Relaxed structures: AgCu4Al3

Films of AgCu4Al3 with (11-20) faces were cut to different thicknesses. Each has the bulk's composition, and bare surfaces. Indices refer to the conventional cell of the ordered crystal (P3m1). The in-plane lattice was held at the bulk's, and all atoms relaxed.

AgCu4Al3 (P3m1), relaxed in PBEsol:
{"group": "P3m1", "cell": {"a": 2.747, "c": 16.715}, "sites": [["Ag", "1a", 0, 0, 0.3632], ["Al", "1a", 0, 0, 0.8832], ["Al", "1b", "1/3", "2/3", 0.5003], ["Al", "1c", "2/3", "1/3", 0.6398], ["Cu", "1b", "1/3", "2/3", 0.0011], ["Cu", "1b", "1/3", "2/3", 0.2325], ["Cu", "1b", "1/3", "2/3", 0.7621], ["Cu", "1c", "2/3", "1/3", 0.1178]]}

The (11-20) surface of AgCu4Al3 (P3m1), 4.1 Å film, relaxed in r2SCAN:
24
Lattice="16.7924 0 0 0 4.7657 0 0 0 15.7363" pbc="T T F"
Al 8.319 0.826 6.42
Ag 10.616 2.213 6.415
Al 2.032 2.272 6.418
Al 6.078 4.207 6.443
Cu 12.833 0.709 6.699
Cu 0.013 0.784 6.68
Cu 4.048 0.871 6.671
Cu 14.826 4.024 6.711
Cu 14.8 1.651 7.868
Al 6.107 1.796 7.868
Cu 0.071 3.124 7.868
Cu 12.789 3.083 7.868
Al 8.333 3.226 7.868
Cu 4.093 3.254 7.868
Al 2.032 4.641 7.868
Ag 10.567 4.606 7.868
Cu 12.833 0.709 9.037
Cu 14.826 4.024 9.025
Cu 0.013 0.784 9.057
Cu 4.048 0.871 9.065
Al 8.319 0.826 9.316
Ag 10.616 2.213 9.321
Al 2.032 2.272 9.318
Al 6.078 4.207 9.293

The (11-20) surface of AgCu4Al3 (P3m1), 4.1 Å film, relaxed in PBEsol:
24
Lattice="16.7118 0 0 0 4.7581 0 0 0 15.7363" pbc="T T F"
Al 8.311 0.808 6.402
Ag 10.559 2.226 6.437
Al 2.018 2.276 6.399
Al 6.046 4.185 6.427
Cu 12.758 0.716 6.701
Cu 0.01 0.784 6.681
Cu 4.03 0.867 6.672
Cu 14.745 4.022 6.713
Cu 14.722 1.653 7.868
Al 6.085 1.782 7.868
Cu 0.063 3.116 7.868
Cu 12.717 3.086 7.868
Cu 4.072 3.24 7.868
Al 8.323 3.206 7.868
Al 2.02 4.636 7.868
Ag 10.519 4.612 7.868
Cu 12.758 0.716 9.035
Cu 14.745 4.022 9.023
Cu 0.01 0.784 9.055
Cu 4.03 0.867 9.065
Al 8.311 0.808 9.334
Ag 10.559 2.226 9.299
Al 2.018 2.276 9.338
Al 6.046 4.185 9.31

The (11-20) surface of AgCu4Al3 (P3m1), 5.5 Å film, relaxed in r2SCAN:
32
Lattice="16.7924 0 0 0 4.7657 0 0 0 17.1044" pbc="T T F"
Al 8.391 0.792 6.437
Ag 10.613 2.267 6.372
Al 6.114 4.224 6.471
Al 2.007 2.167 6.568
Cu 4.093 0.818 6.944
Cu 12.793 0.766 6.865
Cu 16.776 0.776 6.898
Cu 14.774 4.123 6.867
Cu 4.113 3.194 7.582
Cu 0.038 3.135 7.738
Al 8.387 3.192 7.743
Al 2.036 4.549 7.734
Al 6.155 1.797 7.804
Cu 12.737 3.129 7.799
Ag 10.543 4.651 7.754
Cu 14.771 1.724 7.857
Cu 14.771 4.107 9.248
Cu 12.737 0.746 9.305
Al 6.155 4.18 9.3
Cu 0.038 0.752 9.366
Al 8.387 0.809 9.362
Al 2.036 2.166 9.37
Ag 10.543 2.268 9.351
Cu 4.113 0.811 9.522
Cu 14.774 1.74 10.238
Cu 12.793 3.149 10.239
Cu 4.093 3.2 10.161
Cu 16.776 3.159 10.207
Al 2.007 4.55 10.536
Al 6.114 1.841 10.634
Al 8.391 3.175 10.667
Ag 10.613 4.65 10.732

The (11-20) surface of AgCu4Al3 (P3m1), 5.5 Å film, relaxed in PBEsol:
32
Lattice="16.7118 0 0 0 4.7581 0 0 0 17.1044" pbc="T T F"
Al 8.376 0.79 6.407
Ag 10.566 2.271 6.4
Al 6.081 4.213 6.449
Al 1.993 2.161 6.54
Cu 12.722 0.771 6.862
Cu 16.692 0.769 6.9
Cu 14.693 4.119 6.868
Cu 4.071 0.815 6.952
Cu 4.092 3.187 7.58
Cu 0.031 3.125 7.734
Al 8.367 3.183 7.731
Al 6.133 1.79 7.801
Cu 12.67 3.131 7.805
Al 2.023 4.54 7.75
Ag 10.492 4.651 7.763
Cu 14.693 1.72 7.857
Cu 14.693 4.099 9.247
Cu 12.67 0.752 9.299
Ag 10.492 2.272 9.341
Al 6.133 4.169 9.304
Cu 0.031 0.746 9.371
Al 8.367 0.804 9.374
Al 2.023 2.161 9.354
Cu 4.092 0.808 9.524
Cu 14.693 1.74 10.237
Cu 16.692 3.148 10.204
Cu 4.071 3.194 10.152
Cu 12.722 3.151 10.243
Al 1.993 4.54 10.565
Al 6.081 1.834 10.655
Al 8.376 3.169 10.698
Ag 10.566 4.65 10.705

The (11-20) surface of AgCu4Al3 (P3m1), 6.8 Å film, relaxed in r2SCAN:
40
Lattice="16.7924 0 0 0 4.7657 0 0 0 18.4725" pbc="T T F"
Ag 10.651 2.296 6.307
Al 8.401 0.861 6.35
Al 6.021 4.122 6.395
Al 1.982 2.22 6.463
Cu 4.052 0.835 6.782
Cu 16.759 0.824 6.838
Cu 12.843 0.819 6.853
Cu 14.789 4.113 6.897
Cu 4.077 3.175 7.734
Al 8.375 3.215 7.722
Ag 10.562 4.684 7.708
Al 6.128 1.716 7.791
Al 2.027 4.617 7.756
Cu 0.056 3.134 7.9
Cu 12.767 3.146 7.919
Cu 14.79 1.697 7.997
Cu 4.084 0.709 9.236
Cu 12.757 0.692 9.236
Cu 0.081 0.75 9.236
Al 8.362 0.854 9.236
Al 2.111 2.25 9.236
Ag 10.573 2.313 9.236
Al 6.103 4.01 9.236
Cu 14.819 3.964 9.236
Cu 14.79 1.697 10.475
Cu 0.056 3.134 10.573
Cu 12.767 3.146 10.554
Al 6.128 1.716 10.682
Cu 4.077 3.175 10.739
Al 2.027 4.617 10.717
Al 8.375 3.215 10.75
Ag 10.562 4.684 10.764
Cu 12.843 0.819 11.62
Cu 16.759 0.824 11.635
Cu 14.789 4.113 11.575
Cu 4.052 0.835 11.691
Al 1.982 2.22 12.01
Al 8.401 0.861 12.122
Al 6.021 4.122 12.077
Ag 10.651 2.296 12.166

The (11-20) surface of AgCu4Al3 (P3m1), 6.8 Å film, relaxed in PBEsol:
40
Lattice="16.7118 0 0 0 4.7581 0 0 0 18.4725" pbc="T T F"
Al 8.39 0.842 6.309
Al 1.968 2.223 6.443
Ag 10.605 2.297 6.351
Al 5.981 4.107 6.361
Cu 4.036 0.84 6.785
Cu 16.672 0.826 6.841
Cu 12.772 0.818 6.857
Cu 14.713 4.107 6.902
Cu 4.057 3.174 7.745
Al 8.355 3.193 7.698
Al 2.015 4.617 7.746
Ag 10.509 4.679 7.729
Al 6.107 1.708 7.782
Cu 0.052 3.133 7.906
Cu 12.697 3.143 7.93
Cu 14.713 1.695 8.002
Cu 4.065 0.717 9.236
Cu 12.688 0.701 9.236
Cu 0.078 0.751 9.236
Al 8.341 0.835 9.236
Al 2.096 2.254 9.236
Ag 10.511 2.309 9.236
Al 6.074 4 9.236
Cu 14.741 3.963 9.236
Cu 14.713 1.695 10.47
Cu 12.697 3.143 10.542
Cu 0.052 3.133 10.567
Al 6.107 1.708 10.691
Cu 4.057 3.174 10.727
Al 2.015 4.617 10.726
Ag 10.509 4.679 10.744
Al 8.355 3.193 10.775
Cu 12.772 0.818 11.616
Cu 16.672 0.826 11.632
Cu 14.713 4.107 11.571
Cu 4.036 0.84 11.687
Al 1.968 2.223 12.029
Ag 10.605 2.297 12.122
Al 5.981 4.107 12.112
Al 8.39 0.842 12.164
